Relaxed structures: In3GaSe4

In In3GaSe4, one Ga atom in 4 was replaced by Zn or Sn. All runs used one cell of 32 atoms, in which the atoms and the lattice relaxed.

In3GaSe4 (P3m1), relaxed in PBE+D3(BJ) (GPAW):
{"group": "P3m1", "cell": {"a": 3.953, "c": 16.658}, "sites": [["Ga", "1a", 0, 0, 0.3329], ["In", "1a", 0, 0, 0.1758], ["In", "1c", "2/3", "1/3", 0.6655], ["In", "1c", "2/3", "1/3", 0.8323], ["Se", "1a", 0, 0, 0.5859], ["Se", "1a", 0, 0, 0.9118], ["Se", "1c", "2/3", "1/3", 0.0963], ["Se", "1c", "2/3", "1/3", 0.3995]]}

Zn substituting for Ga in In3GaSe4 (P3m1), 1 in 4, spin-polarized, relaxed in PBE+D3(BJ) (GPAW):
{"group": "P3m1", "cell": {"a": 7.937, "c": 16.376}, "sites": [["Ga", "3d", 0.5029, 0.0059, 0.6656], ["In", "1a", 0, 0, 0.8176], ["In", "1b", "1/3", "2/3", 0.1664], ["In", "1b", "1/3", "2/3", 0.3366], ["In", "3d", 0.3336, 0.1668, 0.3367], ["In", "3d", 0.3337, 0.1668, 0.1669], ["In", "3d", 0.5017, 0.0034, 0.8257], ["Se", "1a", 0, 0, 0.0871], ["Se", "1a", 0, 0, 0.4166], ["Se", "1b", "1/3", "2/3", 0.6033], ["Se", "1b", "1/3", "2/3", 0.9034], ["Se", "3d", 0.0001, 0.5001, 0.4168], ["Se", "3d", 0.3294, 0.1647, 0.9048], ["Se", "3d", 0.3363, 0.1681, 0.6006], ["Se", "3d", 0.5002, 0.0004, 0.0865], ["Zn", "1a", 0, 0, 0.6584]]}

Sn substituting for Ga in In3GaSe4 (P3m1), 1 in 4, spin-polarized, relaxed in PBE+D3(BJ) (GPAW):
{"group": "P3m1", "cell": {"a": 7.985, "c": 16.59}, "sites": [["Ga", "3d", 0.5003, 0.0006, 0.667], ["In", "1a", 0, 0, 0.8354], ["In", "1b", "1/3", "2/3", 0.1666], ["In", "1b", "1/3", "2/3", 0.3341], ["In", "3d", 0.3334, 0.1667, 0.1674], ["In", "3d", 0.3339, 0.167, 0.3351], ["In", "3d", 0.5004, 0.0009, 0.8251], ["Se", "1a", 0, 0, 0.0889], ["Se", "1a", 0, 0, 0.4137], ["Se", "1b", "1/3", "2/3", 0.6019], ["Se", "1b", "1/3", "2/3", 0.9029], ["Se", "3d", 0.0011, 0.5006, 0.4136], ["Se", "3d", 0.3405, 0.1702, 0.9069], ["Se", "3d", 0.3582, 0.1791, 0.595], ["Se", "3d", 0.5003, 0.0005, 0.0885], ["Sn", "1a", 0, 0, 0.6609]]}
